Relaxed structures: In2Ga3As4Sb

In In2Ga3As4Sb, every Sb atom was replaced by P or Bi. Each began in the structure of In2Ga3As4Sb, and the atoms and the lattice relaxed within its symmetry.

In2Ga3As4Sb (I-4m2), relaxed in PBEsol (our DFT code):
{"group": "I-4m2", "cell": {"a": 4.178, "c": 29.721}, "sites": [["As", "4f", 0, 0.5, 0.0457], ["As", "4f", 0, 0.5, 0.6367], ["Ga", "2b", 0, 0, 0.5], ["Ga", "4e", 0, 0, 0.0914], ["In", "4e", 0, 0, 0.3101], ["Sb", "2c", 0, 0.5, 0.25]]}

In2Ga3As4Sb (I-4m2), relaxed in SCAN+rVV10 (VASP):
{"group": "I-4m2", "cell": {"a": 4.17, "c": 29.665}, "sites": [["As", "4f", 0, 0.5, 0.0456], ["As", "4f", 0, 0.5, 0.6368], ["Ga", "2b", 0, 0, 0.5], ["Ga", "4e", 0, 0, 0.0912], ["In", "4e", 0, 0, 0.3101], ["Sb", "2c", 0, 0.5, 0.25]]}

In2Ga3As4P (I-4m2), relaxed in r2SCAN (our DFT code):
{"group": "I-4m2", "cell": {"a": 4.097, "c": 29.135}, "sites": [["As", "4f", 0, 0.5, 0.0477], ["As", "4f", 0, 0.5, 0.6426], ["Ga", "2b", 0, 0, 0.5], ["Ga", "4e", 0, 0, 0.0954], ["In", "4e", 0, 0, 0.3018], ["P", "2c", 0, 0.5, 0.25]]}

In2Ga3As4P (I-4m2), relaxed in SCAN+rVV10 (VASP):
{"group": "I-4m2", "cell": {"a": 4.086, "c": 28.976}, "sites": [["As", "4f", 0, 0.5, 0.0479], ["As", "4f", 0, 0.5, 0.6431], ["Ga", "2b", 0, 0, 0.5], ["Ga", "4e", 0, 0, 0.0959], ["In", "4e", 0, 0, 0.3016], ["P", "2c", 0, 0.5, 0.25]]}

In2Ga3As4Bi (I-4m2), relaxed in PBEsol (our DFT code):
{"group": "I-4m2", "cell": {"a": 4.185, "c": 30.23}, "sites": [["As", "4f", 0, 0.5, 0.0449], ["As", "4f", 0, 0.5, 0.6344], ["Bi", "2c", 0, 0.5, 0.25], ["Ga", "2b", 0, 0, 0.5], ["Ga", "4e", 0, 0, 0.0897], ["In", "4e", 0, 0, 0.3133]]}

In2Ga3As4Bi (I-4m2), relaxed in SCAN+rVV10 (VASP):
{"group": "I-4m2", "cell": {"a": 4.184, "c": 30.008}, "sites": [["As", "4f", 0, 0.5, 0.0452], ["As", "4f", 0, 0.5, 0.6353], ["Bi", "2c", 0, 0.5, 0.25], ["Ga", "2b", 0, 0, 0.5], ["Ga", "4e", 0, 0, 0.0904], ["In", "4e", 0, 0, 0.3123]]}
